Relaxed structures: Hf2Ti2SnS10

Hydrostatic pressure was applied to Hf2Ti2SnS10. The atoms and the lattice relaxed at each pressure.

Hf2Ti2SnS10 (C2/m), at 2 GPa, relaxed in r2SCAN+D3(BJ) (VASP):
{"group": "C2/m", "cell": {"a": 21.574, "b": 3.52, "c": 8.297, "beta": 106.14}, "sites": [["Hf", "4i", 0.1974, 0, 0.5968], ["S", "4i", 0.014, 0.5, 0.2239], ["S", "4i", 0.0815, 0, 0.591], ["S", "4i", 0.1206, 0, 0.0131], ["S", "4i", 0.1819, 0.5, 0.3749], ["S", "4i", 0.2166, 0.5, 0.822], ["Sn", "2a", 0, 0, 0], ["Ti", "4i", 0.1044, 0.5, 0.8046]]}

Hf2Ti2SnS10 (C2/m), at 2 GPa, relaxed in rev-vdW-DF2 (VASP):
{"group": "C2/m", "cell": {"a": 21.547, "b": 3.517, "c": 8.271, "beta": 106.51}, "sites": [["Hf", "4i", 0.1972, 0, 0.5956], ["S", "4i", 0.014, 0.5, 0.2282], ["S", "4i", 0.0808, 0, 0.5884], ["S", "4i", 0.1223, 0, 0.0146], ["S", "4i", 0.1809, 0.5, 0.3709], ["S", "4i", 0.2182, 0.5, 0.8241], ["Sn", "2a", 0, 0, 0], ["Ti", "4i", 0.1056, 0.5, 0.805]]}

Hf2Ti2SnS10 (C2/m), at 4 GPa, relaxed in r2SCAN+D3(BJ) (VASP):
{"group": "C2/m", "cell": {"a": 21.339, "b": 3.496, "c": 8.183, "beta": 106.93}, "sites": [["Hf", "4i", 0.1974, 0, 0.5965], ["S", "4i", 0.0153, 0.5, 0.2277], ["S", "4i", 0.0801, 0, 0.5864], ["S", "4i", 0.1216, 0, 0.0155], ["S", "4i", 0.1807, 0.5, 0.3707], ["S", "4i", 0.2176, 0.5, 0.8252], ["Sn", "2a", 0, 0, 0], ["Ti", "4i", 0.104, 0.5, 0.8032]]}

Hf2Ti2SnS10 (C2/m), at 4 GPa, relaxed in rev-vdW-DF2 (VASP):
{"group": "C2/m", "cell": {"a": 21.299, "b": 3.492, "c": 8.158, "beta": 107.28}, "sites": [["Hf", "4i", 0.1973, 0, 0.5954], ["S", "4i", 0.0154, 0.5, 0.2322], ["S", "4i", 0.0793, 0, 0.5832], ["S", "4i", 0.1233, 0, 0.0167], ["S", "4i", 0.1796, 0.5, 0.3665], ["S", "4i", 0.2191, 0.5, 0.8274], ["Sn", "2a", 0, 0, 0], ["Ti", "4i", 0.105, 0.5, 0.803]]}

Hf2Ti2SnS10 (C2/m), at 6 GPa, relaxed in r2SCAN+D3(BJ) (VASP):
{"group": "C2/m", "cell": {"a": 21.148, "b": 3.475, "c": 8.094, "beta": 107.46}, "sites": [["Hf", "4i", 0.1974, 0, 0.5963], ["S", "4i", 0.0162, 0.5, 0.2306], ["S", "4i", 0.0791, 0, 0.5831], ["S", "4i", 0.1224, 0, 0.0175], ["S", "4i", 0.1798, 0.5, 0.3674], ["S", "4i", 0.2184, 0.5, 0.8277], ["Sn", "2a", 0, 0, 0], ["Ti", "4i", 0.1037, 0.5, 0.8024]]}

Hf2Ti2SnS10 (C2/m), at 6 GPa, relaxed in rev-vdW-DF2 (VASP):
{"group": "C2/m", "cell": {"a": 21.1, "b": 3.468, "c": 8.069, "beta": 107.78}, "sites": [["Hf", "4i", 0.1974, 0, 0.5954], ["S", "4i", 0.0164, 0.5, 0.2354], ["S", "4i", 0.0781, 0, 0.5792], ["S", "4i", 0.124, 0, 0.0183], ["S", "4i", 0.1786, 0.5, 0.3631], ["S", "4i", 0.2199, 0.5, 0.83], ["Sn", "2a", 0, 0, 0], ["Ti", "4i", 0.1045, 0.5, 0.8013]]}
